Tetragonal Ca2TiSbO6 from first principles

This crystal was built from Ca2TiNbO6 (P4/mmm; itself made from SrTiO3 by substitution) by replacing Nb by Sb.

PBE: plane-wave DFT (VASP), gave the structure
SevenNet-0: machine-learned potential, relaxed for itself

Computing times, on virtual CPUs of a shared server
Method | k-points | One run
PBE (VASP) | 8×8×4 | 98 s on 4 CPUs
LAK (VASP) | 8×8×4 | 11 min on 2 CPUs
SevenNet-0 | n/a | under 1 s on 1 CPU
One run is the wall time to compute the 10-atom cell from scratch, at fixed geometry with those k-points, plus any analysis of its bands, orbitals and charges, which differs between methods.

A machine-learned potential finds that this structure, once disturbed, distorts and gains at least 136 meV per atom. The density of states is a broadened average over interpolated bands, and can be 20% or more from the value at the Fermi level itself.

The crystal is tetragonal (P4/mmm). Its primitive cell in JSON:
{"lattice_angstrom": [[4.0128, 0.0, 0.0], [0.0, 4.0128, 0.0], [0.0, 0.0, 8.0376]], "species": ["O", "O", "O", "O", "O", "O", "Ca", "Ca", "Ti", "Sb"], "fractional": [[0.0, 0.5, 0.0], [0.5, 0.0, 0.0], [0.5, 0.5, 0.7593], [0.0, 0.5, 0.5], [0.5, 0.0, 0.5], [0.5, 0.5, 0.2407], [0.0, 0.0, 0.7821], [0.0, 0.0, 0.2179], [0.5, 0.5, 0.0], [0.5, 0.5, 0.5]]}

Property | Method and value
Formation energy (eV/atom) | PBE gives −2.456, SevenNet-0 gives −2.474
Volume per atom (Å³) | PBE gives 12.94, SevenNet-0 gives 13.01
Density of states at E_F (states/eV per atom) | PBE gives 0.12

It has no band gap in PBE.

At 0 K, SevenNet-0 finds it unstable, with imaginary vibration at the zone centre (down to 132i cm⁻¹).